TaNbW2Mo4 (P4/mmm)

This crystal was built from TiNbW2Mo4 (P4/mmm; itself made from TiWMo2 by substitution) by replacing Ti by Ta.

VASP relaxed the cell in r2SCAN, with PBE PAW potentials (Nb_sv, Mo_sv, Ta_pv, W_sv), a 450 eV cutoff, Gaussian smearing of 0.1 eV. A copy was also relaxed with PBEsol (GPAW) and the machine-learned potential MACE-MPA-0.

Computing times, on virtual CPUs of a shared Intel Xeon server
Method | k-points | One run
r2SCAN (VASP) | 9×9×6 | not given
r2SCAN (GPAW) | 9×9×6 | 4.2 min on 8 CPUs
PBEsol (GPAW) | 9×9×6 | 3 min on 4 CPUs
SCAN (VASP) | 9×9×6 | not given
MACE-MPA-0 | n/a | under 1 s on 1 CPU
One run is the wall time to compute the 8-atom cell from scratch, at fixed geometry with those k-points, plus any analysis of its bands, orbitals and charges, which differs between methods.

The density of states is a broadened average over interpolated bands, and can be 20% or more from the value at the Fermi level itself.

The crystal is tetragonal, P4/mmm (No. 123), with a = 4.509 Å, c = 6.381 Å. Its sites are Ta 1b (0, 0, 1/2); Nb 1c (1/2, 1/2, 0); Mo 4i (0, 1/2, 0.250); W 1a (0, 0, 0), 1d (1/2, 1/2, 1/2).

At 0 K, MACE-MPA-0 finds no imaginary vibration in a supercell of 64 atoms.

Property | Method and value
Formation energy (eV/atom) | r2SCAN gives −0.126, PBEsol gives −0.124, MACE-MPA-0 gives −0.118
Volume per atom (Å³) | r2SCAN gives 16.22, PBEsol gives 15.87, MACE-MPA-0 gives 16.39
Bulk modulus (GPa) | MACE-MPA-0 gives 323
Density of states at E_F (states/eV per atom) | r2SCAN gives 0.44, PBEsol gives 0.45

It has no band gap in r2SCAN.